Relaxed structures: TiNbPd2Si2

The amount of As in TiNbPd2Si2 was varied, by putting it in place of one Si atom (next to 2 Nb, 4 Pd and 3 Ti) in cells of 24 and 12 atoms. In each cell the atoms and the lattice relaxed.

TiNbPd2Si2 (Pmn21), relaxed in r2SCAN (VASP):
{"group": "Pmn2_1", "cell": {"a": 3.768, "b": 6.4, "c": 7.41}, "sites": [["Nb", "2a", 0, 0.7802, 0.8287], ["Pd", "2a", 0, 0.3998, 0.061], ["Pd", "2a", 0, 0.8921, 0.4381], ["Si", "2a", 0, 0.0104, 0.1275], ["Si", "2a", 0, 0.5091, 0.3724], ["Ti", "2a", 0, 0.279, 0.6723]]}

TiNbPd2Si2 (Pmn21), relaxed in PBEsol (VASP):
{"group": "Pmn2_1", "cell": {"a": 3.757, "b": 6.341, "c": 7.369}, "sites": [["Nb", "2a", 0, 0.7802, 0.8274], ["Pd", "2a", 0, 0.3994, 0.0605], ["Pd", "2a", 0, 0.893, 0.4389], ["Si", "2a", 0, 0.0092, 0.1275], ["Si", "2a", 0, 0.5091, 0.3725], ["Ti", "2a", 0, 0.2796, 0.6732]]}

As substituting for Si (next to 2 Nb, 4 Pd and 3 Ti) in TiNbPd2Si2 (Pmn21), 12.5% As, relaxed in r2SCAN (VASP):
24
Lattice="-3.7811 6.4117 -0.0099 -3.7811 -6.4117 0.0099 3.7811 -0.0116 7.4272" pbc="T T T"
Pd -3.745 -3.859 0.499
Pd -3.817 2.553 0.489
Si -3.794 0.061 0.951
Si 0.013 0.061 0.951
Ti -5.672 -1.795 1.287
Ti -1.891 -1.774 1.271
Nb -1.891 -5.013 2.455
Nb -1.891 1.403 2.454
Si -3.798 -3.149 2.779
Si -3.765 3.263 2.769
Pd -3.793 -0.682 3.254
Pd 0.011 -0.682 3.254
Pd -1.891 -2.52 4.08
Pd -1.891 3.828 4.165
Si -1.891 -0.059 4.65
Si 1.891 -0.087 4.668
Ti -3.808 1.786 4.986
Ti 0.027 1.786 4.986
Nb 0.038 -1.414 6.16
Nb -0.038 4.998 6.15
As -1.891 -3.252 6.448
Si -1.891 3.112 6.469
Pd 1.891 0.639 6.999
Pd -1.891 0.659 6.95

As substituting for Si (next to 2 Nb, 4 Pd and 3 Ti) in TiNbPd2Si2 (Pmn21), 12.5% As, relaxed in PBEsol (VASP):
24
Lattice="-3.7723 6.3464 -0.0097 -3.7723 -6.3464 0.0097 3.7723 -0.0114 7.3852" pbc="T T T"
Pd -3.74 -3.822 0.487
Pd -3.804 2.524 0.478
Si -3.784 0.051 0.944
Si 0.012 0.051 0.944
Ti -5.658 -1.782 1.287
Ti -1.886 -1.763 1.275
Nb -1.886 -4.958 2.43
Nb -1.886 1.389 2.426
Si -3.787 -3.118 2.765
Si -3.758 3.229 2.755
Pd -3.782 -0.67 3.241
Pd 0.01 -0.67 3.241
Pd -1.886 -2.494 4.064
Pd -1.886 3.792 4.138
Si 1.886 -0.076 4.638
Si -1.886 -0.048 4.624
Ti -3.8 1.773 4.968
Ti 0.028 1.773 4.968
Nb 0.034 -1.401 6.113
Nb -0.034 4.945 6.103
As -1.886 -3.217 6.419
Si -1.886 3.082 6.435
Pd -1.886 0.646 6.919
Pd 1.886 0.63 6.961

As substituting for Si (next to 2 Nb, 4 Pd and 3 Ti) in TiNbPd2Si2 (Pmn21), 25% As, relaxed in r2SCAN (VASP):
12
Lattice="3.7868 0 0 0 6.4312 -0.0206 0 -0.0243 7.4529" pbc="T T T"
Pd 0 2.552 0.53
Si 0 0.06 0.963
Ti 1.893 4.651 1.257
Nb 1.893 1.391 2.471
Si 0 3.269 2.781
Pd 0 5.752 3.246
Pd 1.893 3.887 4.083
Si 1.893 6.348 4.657
Ti 0 1.788 4.986
Nb 0 5.008 6.171
As 1.893 3.129 6.448
Pd 1.893 0.606 7.002

As substituting for Si (next to 2 Nb, 4 Pd and 3 Ti) in TiNbPd2Si2 (Pmn21), 25% As, relaxed in PBEsol (VASP):
12
Lattice="3.7815 0 0 0 6.3585 -0.0201 0 -0.0236 7.4048" pbc="T T T"
Pd 0 2.519 0.511
Si 0 0.046 0.952
Ti 1.891 4.588 1.263
Nb 1.891 1.382 2.438
Si 0 3.232 2.764
Pd 0 5.693 3.23
Pd 1.891 3.844 4.065
Si 1.891 6.29 4.622
Ti 0 1.774 4.97
Nb 0 4.948 6.115
As 1.891 3.097 6.416
Pd 1.891 0.597 6.961
